Monoclinic CaCdBr4 from first principles

CaCdBr4 was built from CaCdCl4 (C2/m; itself made from CdCl2 by substitution) by replacing Cl by Br.

PBE+D3(BJ): plane-wave DFT (GPAW), gave the structure
HSEsol: hybrid DFT (VASP), at the PBE+D3(BJ) geometry
PET-OMat-S+D3(BJ): machine-learned potential, relaxed for itself

Computing times, on virtual CPUs of a shared server
Method | k-points | One run
PBE+D3(BJ) (GPAW) | 7×7×4 | 4.3 min on 2 CPUs
r2SCAN (VASP) | 7×7×4 | not given
HSEsol (VASP) | 4×4×2 | not given
PET-OMat-S+D3(BJ) | n/a | under 1 s on 1 CPU
One run is the wall time to compute the 6-atom cell from scratch, at fixed geometry with those k-points, plus any analysis of its bands, orbitals and charges, which differs between methods.

The formation energy's elemental references include the Br2 molecule.

Property | Method and value
Band gap (eV) | PBE+D3(BJ) gives 3.06, HSEsol gives 4.14
Formation energy (eV/atom) | PBE+D3(BJ) gives −1.681, PET-OMat-S+D3(BJ) gives −1.722
Volume per atom (Å³) | PBE+D3(BJ) gives 30.47, PET-OMat-S+D3(BJ) gives 30.60
Bulk modulus (GPa) | PBE+D3(BJ) gives 17, PET-OMat-S+D3(BJ) gives 17
Shear modulus (GPa) | PBE+D3(BJ) gives 9, PET-OMat-S+D3(BJ) gives 8

In PBE+D3(BJ) the gap is nearly direct; the valence edge is mainly Br p; the conduction edge is mainly Cd s, Br p and Br s. Local-orbital PBEsol+D3 in the program SIESTA disagrees on the volume per atom, giving 27.94 Å³.

At 0 K, PBE+D3(BJ) finds no imaginary vibration at the zone centre.

data_CaCdBr4
_symmetry_space_group_name_H-M 'C2/m'
_symmetry_Int_Tables_number 12
_cell_length_a 12.806
_cell_length_b 4.104
_cell_length_c 7.079
_cell_angle_alpha 90
_cell_angle_beta 100.66
_cell_angle_gamma 90
loop_
_atom_site_label
_atom_site_fract_x
_atom_site_fract_y
_atom_site_fract_z
Br1 0.8751 0 0.1139
Br2 0.6273 0 0.3683
Ca1 0 0 0.5
Cd1 0 0.5 0

Ca has 6 Br at 2.88 to 2.90 Å; Cd has 6 Br at 2.81 Å.